Relaxed structures: YNiGeSi

Films of YNiGeSi with (001) faces were cut to different thicknesses. Each has the bulk's composition, and bare surfaces. Indices refer to the conventional cell of the ordered crystal (Cmcm). The in-plane lattice was held at the bulk's, and all atoms relaxed.

The (001) surface of YNiGeSi (Cmcm), 4.0 Å film, relaxed in r2SCAN (VASP):
8
Lattice="8.5761 0.0005 0 -0.9406 3.9045 0 0 0 15.0025" pbc="T T F"
Ge 0.104 2.091 6.387
Si 4.098 0.987 6.545
Ni 2.447 2.655 6.492
Y 5.926 3.493 6.717
Y 1.709 0.412 8.285
Ni 5.188 1.25 8.51
Si 3.537 2.918 8.457
Ge 7.532 1.814 8.616

The (001) surface of YNiGeSi (Cmcm), 4.0 Å film, relaxed in PBEsol (GPAW):
8
Lattice="8.502 -0.0001 0 -0.9328 3.8719 0 0 0 15.0025" pbc="T T F"
Ge 0.103 2.073 6.38
Si 4.073 0.981 6.52
Ni 2.429 2.634 6.49
Y 5.863 3.461 6.739
Y 1.706 0.411 8.263
Ni 5.14 1.238 8.513
Si 3.496 2.89 8.482
Ge 7.467 1.799 8.622

The (001) surface of YNiGeSi (Cmcm), 6.0 Å film, relaxed in r2SCAN (VASP):
12
Lattice="8.5761 0.0005 0 -0.9406 3.9045 0 0 0 17.0051" pbc="T T F"
Ge 0.131 2.097 6.342
Si 4.04 0.973 6.516
Ni 2.479 2.663 6.589
Y 5.88 3.482 6.56
Y 1.719 0.414 8.503
Ni 5.239 1.262 8.503
Ge 7.528 1.814 8.503
Si 3.632 2.941 8.503
Ni 2.479 2.663 10.416
Y 5.88 3.482 10.445
Si 4.04 0.973 10.489
Ge 0.131 2.097 10.663

The (001) surface of YNiGeSi (Cmcm), 6.0 Å film, relaxed in PBEsol (GPAW):
12
Lattice="8.502 -0.0001 0 -0.9328 3.8719 0 0 0 17.0051" pbc="T T F"
Ge 0.132 2.08 6.323
Si 4.013 0.967 6.499
Ni 2.446 2.638 6.578
Y 5.827 3.452 6.58
Y 1.721 0.415 8.503
Ni 5.189 1.25 8.503
Ge 7.469 1.799 8.503
Si 3.588 2.913 8.503
Ni 2.446 2.638 10.428
Y 5.827 3.452 10.425
Si 4.013 0.967 10.506
Ge 0.132 2.08 10.683

The (001) surface of YNiGeSi (Cmcm), 8.0 Å film, relaxed in r2SCAN (VASP):
16
Lattice="8.5761 0.0005 0 -0.9406 3.9045 0 0 0 19.0076" pbc="T T F"
Ge 0.143 2.1 6.329
Si 4.09 0.985 6.486
Ni 2.481 2.663 6.552
Y 5.814 3.466 6.565
Y 1.754 0.423 8.431
Ge 7.467 1.799 8.445
Si 3.59 2.93 8.489
Ni 5.201 1.253 8.562
Ni 2.434 2.652 10.445
Si 4.045 0.975 10.518
Ge 0.168 2.106 10.562
Y 5.881 3.482 10.577
Y 1.821 0.439 12.443
Ni 5.155 1.242 12.456
Si 3.546 2.92 12.522
Ge 7.492 1.805 12.679

The (001) surface of YNiGeSi (Cmcm), 8.0 Å film, relaxed in PBEsol (GPAW):
16
Lattice="8.502 -0.0001 0 -0.9328 3.8719 0 0 0 19.0076" pbc="T T F"
Ge 0.149 2.084 6.311
Si 4.052 0.976 6.479
Ni 2.453 2.639 6.556
Y 5.764 3.437 6.586
Y 1.74 0.419 8.442
Ge 7.41 1.785 8.442
Si 3.56 2.906 8.499
Ni 5.163 1.244 8.555
Si 4.01 0.966 10.509
Ni 2.406 2.628 10.453
Ge 0.159 2.087 10.566
Y 5.829 3.453 10.565
Y 1.805 0.435 12.422
Ni 5.117 1.233 12.452
Si 3.517 2.896 12.529
Ge 7.42 1.788 12.697
